Relaxed structures: Ba2SrTi3O9

In Ba2SrTi3O9, one Ti atom in 6 (site 3 of 3) was replaced by Fe, Zr or Ta. All runs used one cell of 30 atoms, in which the atoms and the lattice relaxed.

Ba2SrTi3O9 (Cm), relaxed in PBE (VASP):
{"group": "Cm", "cell": {"a": 9.895, "b": 5.674, "c": 6.952, "beta": 90.12}, "sites": [["Ba", "2a", 0.1704, 0.5, 0.6674], ["Ba", "2a", 0.3369, 0, 0.3338], ["O", "2a", 0.1565, 0, 0.6718], ["O", "2a", 0.3262, 0.5, 0.3323], ["O", "2a", 0.4917, 0, 0.004], ["O", "4b", 0.076, 0.2448, 0.3377], ["O", "4b", 0.2405, 0.2511, 0.0062], ["O", "4b", 0.4105, 0.2482, 0.6775], ["Sr", "2a", 0.0093, 0, 0.9977], ["Ti", "2a", 0.0114, 0, 0.4959], ["Ti", "2a", 0.1783, 0.5, 0.1619], ["Ti", "2a", 0.3453, 0, 0.8324]]}

Zr substituting for Ti (site 3 of 3) in Ba2SrTi3O9 (Cm), 1 in 6, relaxed in PBE (VASP):
30
Lattice="0 -5.7074 0 -4.9827 2.8537 -0.0577 0.1129 0 -14.0107" pbc="T T T"
Ti -3.292 0 -12.929
Ba -1.583 -2.854 -11.762
O -3.985 -1.398 -11.832
O -1.549 0 -11.816
O -3.985 1.398 -11.832
Zr 0.035 0 -10.51
O -0.74 -4.242 -9.304
O -3.186 -2.854 -9.317
O -0.74 -1.465 -9.304
Ba -3.269 0 -9.317
Ti -1.691 -2.854 -8.143
O -2.353 -4.281 -7.034
O -2.353 -1.427 -7.034
O -4.845 0 -7.041
Sr -0.05 0 -6.937
Ti -3.398 0 -5.869
O -4.051 -1.416 -4.771
O -4.051 1.416 -4.771
Ba -1.668 -2.854 -4.695
O -1.509 0 -4.7
Ti -0.084 0 -3.495
O -0.727 -4.315 -2.374
O -3.214 -2.854 -2.367
O -0.727 -1.392 -2.374
Ba -3.343 0 -2.4
Ti -1.76 -2.854 -1.189
O -2.392 -4.268 -0.102
O -2.392 -1.44 -0.102
O -4.884 0 -0.1
Sr -0.101 0 -0.085

Ta substituting for Ti (site 3 of 3) in Ba2SrTi3O9 (Cm), 1 in 6, relaxed in PBE (VASP):
30
Lattice="0 -5.6845 0 -4.9226 2.8422 -0.0483 0.1365 0 -13.9163" pbc="T T T"
Ti -3.142 0 -12.917
Ba -1.513 -2.842 -11.677
O -3.981 -1.431 -11.672
O -3.981 1.431 -11.672
O -1.502 0 -11.647
Ta -4.807 -2.842 -10.504
O -0.71 -4.273 -9.288
O -3.189 -2.842 -9.312
O -0.71 -1.411 -9.288
Ba -3.178 0 -9.283
Ti -1.549 -2.842 -8.043
O -2.374 -4.254 -7.004
O -2.374 -1.431 -7.004
O -4.852 0 -7.028
Sr -4.842 -2.842 -6.948
Ti -3.212 0 -5.811
Ba -1.582 -2.842 -4.655
O -4.048 -1.43 -4.724
O -1.572 0 -4.699
O -4.048 1.43 -4.724
Ti -4.875 -2.842 -3.546
Ba -3.246 0 -2.389
O -0.78 -4.272 -2.32
O -3.255 -2.842 -2.344
O -0.78 -1.413 -2.32
Ti -1.616 -2.842 -1.233
Sr -4.909 -2.842 -0.144
O -4.898 0 -0.063
O -2.453 -1.412 -0.039
O -2.453 1.412 -0.039
